Relaxed structures: Cd4HgTe5

In Cd4HgTe5, one Cd atom in 12 was replaced by Ga or In. All runs used one cell of 30 atoms, in which the atoms and the lattice relaxed.

Ga substituting for Cd in Cd4HgTe5 (I-4), 1 in 12, relaxed in PBEsol:
30
Lattice="-10.2688 -0.0212 -0.0027 -0.0213 -10.2458 -0.0025 5.1263 -5.1099 9.7461" pbc="T T T"
Te -5.124 -5.137 0.023
Te -7.23 -1.044 0.036
Cd -8.245 -9.19 1.624
Cd -4.101 -7.21 1.633
Hg 0.014 -5.111 1.617
Cd -6.164 -3.089 1.642
Cd -2.055 -1.023 1.627
Te -6.179 -8.199 3.234
Te -4.073 -2.115 3.244
Te -0.056 -10.164 3.285
Te -2.016 -6.233 3.294
Te -8.234 -4.073 3.268
Hg -5.134 -10.283 4.832
Cd 0.994 -12.249 4.903
Ga -1.039 -8.198 4.879
Cd -7.235 -6.163 4.854
Cd -3.085 -4.161 4.906
Te -3.022 -9.197 6.428
Te 0.931 -7.196 6.44
Te -1.063 -13.313 6.486
Te 3.071 -11.246 6.495
Te -5.175 -5.156 6.488
Cd 4.081 -13.31 8.109
Cd -2.035 -11.251 8.122
Cd 2.021 -9.209 8.115
Cd -4.107 -7.186 8.108
Hg -0.058 -5.123 8.151
Te 2.033 -14.349 9.726
Te -4.123 -12.286 9.697
Te 4.087 -8.176 9.723

In substituting for Cd in Cd4HgTe5 (I-4), 1 in 12, relaxed in PBEsol:
30
Lattice="-10.3158 -0.0211 0.0017 -0.0211 -10.2864 -0.0002 5.1458 -5.1325 9.785" pbc="T T T"
Te -3.1 -9.257 0
Te -5.167 -5.152 0.007
Te -7.244 -1.054 0.022
Cd -8.26 -9.247 1.617
Cd -4.145 -7.219 1.624
Hg 0.044 -5.113 1.605
Cd -6.192 -3.102 1.644
Cd -2.092 -1.043 1.618
Te -0.009 -10.314 3.229
Te -6.208 -8.231 3.241
Te -2.074 -6.145 3.234
Te -8.247 -4.114 3.281
Te -4.115 -2.098 3.255
Cd 1.004 -12.352 4.925
Hg -5.215 -10.329 4.853
In -1.048 -8.23 4.905
Cd -7.216 -6.182 4.877
Cd -3.109 -4.125 4.929
Te -1.068 -13.368 6.523
Te 3.059 -11.314 6.527
Te -3.15 -9.283 6.535
Te 1.05 -7.18 6.542
Te -5.176 -5.156 6.522
Cd 4.095 -13.366 8.149
Cd -2.069 -11.326 8.176
Cd 2.042 -9.277 8.17
Cd -4.148 -7.192 8.166
Hg -0.044 -5.121 8.204
Te -4.153 -12.356 9.759
Te 4.099 -8.21 9.764
